Trigonal Ga7P5Sb2 from first principles

This crystal was derived from In7P5Sb2 (R3m; itself made from InP by substitution) by replacing In by Ga.

We optimised the atoms and lattice with plane-wave r2SCAN in VASP, keeping the symmetry. We then ran the hybrid HSE06 (VASP) on the result. For comparison we relaxed it with PBEsol (VASP) and the machine-learned potential SevenNet-0.

Computing times, on virtual CPUs of a shared Intel Xeon server
Method | k-points | One run
r2SCAN (VASP) | 7×7×7 | 3.4 min on 8 CPUs
PBEsol (VASP) | 7×7×7 | 2.9 min on 8 CPUs
r2SCAN+D3(BJ) (VASP) | 7×7×7 | 24 min on 6 CPUs
HSE06 (VASP) | 4×4×4 | 32 min on 16 CPUs
SevenNet-0 | n/a | under 1 s on 1 CPU
One run is the wall time to compute the 14-atom cell from scratch, at fixed geometry with those k-points, plus any analysis of its bands, orbitals and charges, which differs between methods.

Spin-orbit coupling is left out of the properties listed below, though the crystal holds Sb. The formation energy's elemental references include orthorhombic P.

Property | Method and value
Band gap (eV) | r2SCAN gives 0.12, HSE06 gives 0.59, PBEsol gives 0.00
Formation energy (eV/atom) | r2SCAN gives −0.361, PBEsol gives −0.254, SevenNet-0 gives −0.298
Volume per atom (Å³) | r2SCAN gives 22.54, PBEsol gives 22.35, SevenNet-0 gives 22.92
Bulk modulus (GPa) | SevenNet-0 gives 61

The r2SCAN gap is so narrow that the bands may be crossed or inverted.

At 0 K, SevenNet-0 finds no imaginary vibration in a supercell of 56 atoms.

The crystal is trigonal (R3m). Its primitive cell in POSCAR format:
Ga7P5Sb2
1.0
3.9899 0 0
-1.995 -3.4554 0
0 2.3036 -22.8853
P Ga Sb
5 7 2
Direct
0.0357 0.0714 0.1071
0.7476 0.4951 0.2427
0.1797 0.3595 0.5392
0.8916 0.7832 0.6749
0.3238 0.6476 0.9714
0.0012 0.0024 0.0036
0.7131 0.4262 0.1393
0.425 0.8499 0.2749
0.1456 0.2912 0.4368
0.8571 0.7142 0.5714
0.569 0.1381 0.7071
0.2896 0.5793 0.8689
0.4634 0.9269 0.3903
0.6075 0.215 0.8225